Cubic Ti4FeCo3 from first principles

Ti4FeCo3 was modelled from TiFe (Pm-3m) by replacing 75% of the Fe by Co in an ordered pattern.

PBE: plane-wave DFT, gave the structure
PET-OMat-S: machine-learned potential, relaxed for itself
r2SCAN: meta-GGA DFT, at the PBE geometry

Computing times, on virtual CPUs of a shared Intel Xeon (Granite Rapids) server
Method | k-points | One run
PBE | 9×9×9 | 2 min on 2 CPUs
r2SCAN | 9×9×9 | 7 min on 1 CPU
PET-OMat-S | n/a | under 1 s on 1 CPU
One run is the wall time to compute the 8-atom cell from scratch, at fixed geometry with those k-points, plus any analysis of its bands, orbitals and charges, which differs between methods.

Bulk Ti4FeCo3 was computed with parallel spins. At its relaxed geometry under PBE, the lower of two antiparallel starts ends about 15 meV per magnetic atom higher, and no other order was tried.

The crystal is cubic (Im-3m). Its primitive cell in JSON:
{"lattice_angstrom": [[2.9785, 2.9785, 2.9785], [-2.9785, 2.9785, -2.9785], [-2.9785, -2.9785, 2.9785]], "species": ["Ti", "Ti", "Ti", "Ti", "Fe", "Co", "Co", "Co"], "fractional": [[0.0, 0.0, 0.0], [0.0, 0.5, 0.5], [0.5, 0.0, 0.5], [0.5, 0.5, 0.0], [0.5, 0.0, 0.0], [0.5, 0.5, 0.5], [0.0, 0.0, 0.5], [0.0, 0.5, 0.0]]}

At 0 K, PET-OMat-S finds no imaginary vibration in a supercell of 64 atoms.

Formation energy (eV/atom): PBE gives −0.406, PET-OMat-S gives −0.401
Spin moment per atom (μB): PBE gives 0.34, r2SCAN gives 0.35
Volume per atom (Å³): PBE gives 13.21, PET-OMat-S gives 13.14
Bulk modulus (GPa): PET-OMat-S gives 158

It has no band gap in PBE, and the states at the Fermi level are mainly Ti d and Co d. The force field EAM disagrees on the volume per atom, giving 14.14 Å³.